Relaxed structures: ScRh2Pt

The amount of Ag in ScRh2Pt was varied, by putting it in place of one Rh atom in cells of 32, 16 and 8 atoms. In each cell the atoms and the lattice relaxed.

ScRh2Pt (P4/mmm), relaxed in PBEsol (our DFT code):
{"group": "P4/mmm", "cell": {"a": 3.916, "c": 3.857}, "sites": [["Pt", "1c", 0.5, 0.5, 0], ["Rh", "2e", 0, 0.5, 0.5], ["Sc", "1a", 0, 0, 0]]}

ScRh2Pt (P4/mmm), relaxed in LAK (VASP):
{"group": "P4/mmm", "cell": {"a": 4.004, "c": 3.958}, "sites": [["Pt", "1c", 0.5, 0.5, 0], ["Rh", "2e", 0, 0.5, 0.5], ["Sc", "1a", 0, 0, 0]]}

ScRh2Pt (P4/mmm), relaxed in HSE06 (our DFT code):
{"group": "P4/mmm", "cell": {"a": 3.936, "c": 3.859}, "sites": [["Pt", "1c", 0.5, 0.5, 0], ["Rh", "2e", 0, 0.5, 0.5], ["Sc", "1a", 0, 0, 0]]}

Ag substituting for Rh in ScRh2Pt (P4/mmm), 6.25% Ag, relaxed in r2SCAN (our DFT code):
{"group": "Immm", "cell": {"a": 7.871, "b": 7.921, "c": 15.599}, "sites": [["Ag", "2d", 0, 0.5, 0], ["Pt", "8m", 0.2477, 0, 0.3744], ["Pt", "8m", 0.2489, 0.5, 0.3745], ["Rh", "2a", 0, 0, 0], ["Rh", "2b", 0, 0.5, 0.5], ["Rh", "2c", 0, 0, 0.5], ["Rh", "4i", 0, 0, 0.2505], ["Rh", "4j", 0, 0.5, 0.2491], ["Rh", "8k", 0.25, 0.25, 0.25], ["Rh", "8n", 0.2468, 0.2512, 0.5], ["Sc", "8l", 0, 0.2439, 0.1277], ["Sc", "8l", 0, 0.2508, 0.3749]]}

Ag substituting for Rh in ScRh2Pt (P4/mmm), 6.25% Ag, relaxed in PBEsol (our DFT code):
{"group": "Immm", "cell": {"a": 7.822, "b": 7.868, "c": 15.487}, "sites": [["Ag", "2a", 0, 0, 0], ["Pt", "8m", 0.2478, 0.5, 0.3744], ["Pt", "8m", 0.2491, 0, 0.3746], ["Rh", "2b", 0, 0.5, 0.5], ["Rh", "2c", 0, 0, 0.5], ["Rh", "2d", 0, 0.5, 0], ["Rh", "4i", 0, 0, 0.2492], ["Rh", "4j", 0, 0.5, 0.2505], ["Rh", "8k", 0.25, 0.25, 0.25], ["Rh", "8n", 0.2469, 0.2488, 0.5], ["Sc", "8l", 0, 0.2491, 0.3749], ["Sc", "8l", 0, 0.2556, 0.1275]]}

Ag substituting for Rh in ScRh2Pt (P4/mmm), 6.25% Ag, relaxed in HSE06 (our DFT code):
{"group": "Immm", "cell": {"a": 7.852, "b": 7.915, "c": 15.523}, "sites": [["Ag", "2a", 0, 0, 0], ["Pt", "8m", 0.2475, 0.5, 0.3745], ["Pt", "8m", 0.2492, 0, 0.3745], ["Rh", "2b", 0, 0.5, 0.5], ["Rh", "2c", 0, 0, 0.5], ["Rh", "2d", 0, 0.5, 0], ["Rh", "4i", 0, 0, 0.2493], ["Rh", "4j", 0, 0.5, 0.2508], ["Rh", "8k", 0.25, 0.25, 0.25], ["Rh", "8n", 0.2465, 0.2488, 0.5], ["Sc", "8l", 0, 0.2489, 0.3748], ["Sc", "8l", 0, 0.2563, 0.1281]]}

Ag substituting for Rh in ScRh2Pt (P4/mmm), 12.5% Ag, relaxed in r2SCAN (our DFT code):
{"group": "Immm", "cell": {"a": 7.84, "b": 7.852, "c": 7.958}, "sites": [["Ag", "2b", 0, 0.5, 0.5], ["Pt", "8n", 0.2488, 0.2516, 0], ["Rh", "2a", 0, 0, 0], ["Rh", "2c", 0, 0, 0.5], ["Rh", "2d", 0, 0.5, 0], ["Rh", "8l", 0, 0.2486, 0.2492], ["Sc", "8m", 0.2436, 0, 0.2547]]}

Ag substituting for Rh in ScRh2Pt (P4/mmm), 12.5% Ag, relaxed in PBEsol (our DFT code):
{"group": "Immm", "cell": {"a": 7.78, "b": 7.804, "c": 7.901}, "sites": [["Ag", "2b", 0, 0.5, 0.5], ["Pt", "8n", 0.2488, 0.2517, 0], ["Rh", "2a", 0, 0, 0], ["Rh", "2c", 0, 0, 0.5], ["Rh", "2d", 0, 0.5, 0], ["Rh", "8l", 0, 0.2483, 0.2492], ["Sc", "8m", 0.2444, 0, 0.2543]]}

Ag substituting for Rh in ScRh2Pt (P4/mmm), 12.5% Ag, relaxed in HSE06 (our DFT code):
{"group": "Immm", "cell": {"a": 7.805, "b": 7.835, "c": 7.956}, "sites": [["Ag", "2b", 0, 0.5, 0.5], ["Pt", "8n", 0.249, 0.252, 0], ["Rh", "2a", 0, 0, 0], ["Rh", "2c", 0, 0, 0.5], ["Rh", "2d", 0, 0.5, 0], ["Rh", "8l", 0, 0.2483, 0.2495], ["Sc", "8m", 0.2433, 0, 0.2547]]}

Ag substituting for Rh in ScRh2Pt (P4/mmm), 25% Ag, relaxed in r2SCAN (our DFT code):
8
Lattice="3.8982 0 3.9708 0 4.0115 3.9708 -3.8982 0 3.9708" pbc="T T T"
Sc 0 0 0
Rh -1.949 0 1.985
Rh 1.949 0 1.985
Ag 0 2.006 1.985
Sc 0 0 3.971
Pt -1.949 2.006 3.971
Pt 1.949 2.006 3.971
Rh 0 2.006 5.956

Ag substituting for Rh in ScRh2Pt (P4/mmm), 25% Ag, relaxed in PBEsol (our DFT code):
8
Lattice="3.8805 0 3.9364 0 3.9787 3.9364 -3.8805 0 3.9364" pbc="T T T"
Sc 0 0 0
Rh -1.94 0 1.968
Rh 1.94 0 1.968
Ag 0 1.989 1.968
Sc 0 0 3.936
Pt -1.94 1.989 3.936
Pt 1.94 1.989 3.936
Rh 0 1.989 5.905

Ag substituting for Rh in ScRh2Pt (P4/mmm), 25% Ag, relaxed in LAK (VASP):
8
Lattice="3.9524 0 4.0668 0 4.0846 4.0668 -3.9524 0 4.0668" pbc="T T T"
Sc 0 0 0
Rh -1.976 0 2.033
Rh 1.976 0 2.033
Ag 0 2.042 2.033
Sc 0 0 4.067
Pt -1.976 2.042 4.067
Pt 1.976 2.042 4.067
Rh 0 2.042 6.1

Ag substituting for Rh in ScRh2Pt (P4/mmm), 25% Ag, relaxed in HSE06 (our DFT code):
8
Lattice="3.8937 0 3.9565 0 4.011 3.9565 -3.8937 0 3.9565" pbc="T T T"
Sc 0 0 0
Rh -1.947 0 1.978
Rh 1.947 0 1.978
Ag 0 2.005 1.978
Sc 0 0 3.957
Pt -1.947 2.005 3.957
Pt 1.947 2.005 3.957
Rh 0 2.005 5.935
